Relaxed structures: Zr2W3Ti3Si8

A uniaxial stress strained Zr2W3Ti3Si8 along [001]. Positive strain is tensile. Indices refer to the conventional cell of the ordered crystal (Pmm2). The atoms and the rest of the lattice relaxed, so that the only stress is the imposed one.

Zr2W3Ti3Si8 (Pmm2), +0.5% uniaxial strain along [001], relaxed in PBE (VASP):
{"group": "Pmm2", "cell": {"a": 3.131, "b": 8.061, "c": 10.045}, "sites": [["Si", "2g", 0, 0.2543, 0.8153], ["Si", "2g", 0, 0.258, 0.2938], ["Si", "2h", 0.5, 0.2439, 0.0557], ["Si", "2h", 0.5, 0.2506, 0.5894], ["Ti", "1b", 0, 0.5, 0.9883], ["Ti", "1c", 0.5, 0, 0.2243], ["Ti", "1c", 0.5, 0, 0.7561], ["W", "1a", 0, 0, 0.9845], ["W", "1d", 0.5, 0.5, 0.2198], ["W", "1d", 0.5, 0.5, 0.7536], ["Zr", "1a", 0, 0, 0.4861], ["Zr", "1b", 0, 0.5, 0.485]]}

Zr2W3Ti3Si8 (Pmm2), +1% uniaxial strain along [001], relaxed in PBE (VASP):
{"group": "Pmm2", "cell": {"a": 3.127, "b": 8.047, "c": 10.095}, "sites": [["Si", "2g", 0, 0.2545, 0.8159], ["Si", "2g", 0, 0.2583, 0.2937], ["Si", "2h", 0.5, 0.2436, 0.0558], ["Si", "2h", 0.5, 0.2506, 0.5899], ["Ti", "1b", 0, 0.5, 0.9883], ["Ti", "1c", 0.5, 0, 0.2239], ["Ti", "1c", 0.5, 0, 0.7559], ["W", "1a", 0, 0, 0.9842], ["W", "1d", 0.5, 0.5, 0.2192], ["W", "1d", 0.5, 0.5, 0.7537], ["Zr", "1a", 0, 0, 0.4856], ["Zr", "1b", 0, 0.5, 0.4846]]}

Zr2W3Ti3Si8 (Pmm2), +1.5% uniaxial strain along [001], relaxed in PBE (VASP):
{"group": "Pmm2", "cell": {"a": 3.123, "b": 8.032, "c": 10.145}, "sites": [["Si", "2g", 0, 0.2546, 0.8164], ["Si", "2g", 0, 0.2585, 0.2935], ["Si", "2h", 0.5, 0.2434, 0.0559], ["Si", "2h", 0.5, 0.2507, 0.5904], ["Ti", "1b", 0, 0.5, 0.9884], ["Ti", "1c", 0.5, 0, 0.2236], ["Ti", "1c", 0.5, 0, 0.7558], ["W", "1a", 0, 0, 0.9839], ["W", "1d", 0.5, 0.5, 0.2186], ["W", "1d", 0.5, 0.5, 0.7537], ["Zr", "1a", 0, 0, 0.4852], ["Zr", "1b", 0, 0.5, 0.4843]]}

Zr2W3Ti3Si8 (Pmm2), +1.5% uniaxial strain along [001], other dimensions held, relaxed in PBE (VASP):
{"group": "Pmm2", "cell": {"a": 3.135, "b": 8.073, "c": 10.145}, "sites": [["Si", "2g", 0, 0.2548, 0.8162], ["Si", "2g", 0, 0.2587, 0.2935], ["Si", "2h", 0.5, 0.2433, 0.0559], ["Si", "2h", 0.5, 0.2508, 0.5904], ["Ti", "1b", 0, 0.5, 0.9882], ["Ti", "1c", 0.5, 0, 0.2236], ["Ti", "1c", 0.5, 0, 0.7561], ["W", "1a", 0, 0, 0.9839], ["W", "1d", 0.5, 0.5, 0.2187], ["W", "1d", 0.5, 0.5, 0.7537], ["Zr", "1a", 0, 0, 0.4855], ["Zr", "1b", 0, 0.5, 0.4845]]}
